Computed properties of Li2Pt7Pd7 (C2)

The starting structure is that of LiPd7 (Fm-3m), with half of the Pd replaced by Pt in one ordered arrangement.

Method
Structure relaxed by PBEsol in the program VASP. Relaxed separately: the machine-learned potential PET-OMat-S.

Computing times, on virtual CPUs of a shared server
Method | k-points | One run
PBEsol (VASP) | 7×7×4 | 3 min on 12 CPUs
PET-OMat-S | n/a | under 1 s on 1 CPU
One run is the wall time to compute the 16-atom cell from scratch, at fixed geometry with those k-points, plus any analysis of its bands, orbitals and charges, which differs between methods.

The density of states is a broadened average over interpolated bands, and can be 20% or more from the value at the Fermi level itself. The k-mesh alone can make changes of about 3% in the density of states, so its trend here is hardly resolved.

Structure
The crystal is monoclinic (C2). Its primitive cell in POSCAR format:
Li2Pt7Pd7
1.0
5.4567 0.0003 0.0005
2.7395 4.7192 0.0005
-2.7035 -1.5567 8.9102
Li Pd Pt
2 7 7
Direct
0.4997 0.9988 0.7509
0.0012 0.5003 0.2491
0.2475 0.7525 0
0.7453 0.7544 0.9984
0.9996 0.4993 0.7508
0.2456 0.2547 0.0016
0.9991 0.9995 0.7516
0.0005 0.0009 0.2484
0.5007 0.0004 0.2492
0.5004 0.4981 0.7516
0.7456 0.2544 0
0.7521 0.2479 0.5
0.2539 0.2463 0.5014
0.7537 0.7461 0.4986
0.5019 0.4996 0.2484
0.2532 0.7468 0.5

Stability
At 0 K, PET-OMat-S finds no imaginary vibration in a supercell of 64 atoms.

Properties
Method | Formation energy (eV/atom) | Volume per atom (Å³) | Bulk modulus (GPa) | Density of states within 0.4 eV of E_F (states/eV per atom)
PBEsol | −0.222 | 14.34 | n/a | 1.03
PET-OMat-S | −0.234 | 15.00 | 172 | n/a

It has no band gap in PBEsol, and the states at the Fermi level are mainly Pd d and Pt d.